Relaxed structures: InGa2Al5N8

One point defect at a time was put into InGa2Al5N8: Ga-on-Al antisite (site 2 of 2); In-on-Al antisite (site 2 of 2). The perfect cell has 32 atoms. Its lattice was held, and the atoms relaxed.

A neutral Ga-on-Al antisite (site 2 of 2) in InGa2Al5N8 (P-42m), 32-atom cell, relaxed in PBE (VASP):
{"group": "I-4m2", "cell": {"a": 6.393, "c": 18.024}, "sites": [["Al", "2c", 0, 0.5, 0.25], ["Al", "16j", 0.2487, 0.2509, 0.1288], ["Ga", "2a", 0, 0, 0], ["Ga", "2b", 0, 0, 0.5], ["Ga", "2d", 0, 0.5, 0.75], ["Ga", "4e", 0, 0, 0.25], ["In", "4f", 0, 0.5, 0.5009], ["N", "8i", 0, 0.2329, 0.9284], ["N", "8i", 0, 0.2349, 0.4293], ["N", "8i", 0, 0.2519, 0.6862], ["N", "8i", 0, 0.2584, 0.1881]]}

A neutral In-on-Al antisite (site 2 of 2) in InGa2Al5N8 (P-42m), 32-atom cell, relaxed in PBE (VASP):
{"group": "I-4m2", "cell": {"a": 6.393, "c": 18.024}, "sites": [["Al", "2c", 0, 0.5, 0.25], ["Al", "16j", 0.2455, 0.2544, 0.3729], ["Ga", "2a", 0, 0, 0], ["Ga", "2b", 0, 0, 0.5], ["Ga", "4e", 0, 0, 0.2505], ["In", "2d", 0, 0.5, 0.75], ["In", "4f", 0, 0.5, 0.504], ["N", "8i", 0, 0.2302, 0.9277], ["N", "8i", 0, 0.2357, 0.6805], ["N", "8i", 0, 0.2395, 0.4318], ["N", "8i", 0, 0.2588, 0.1882]]}
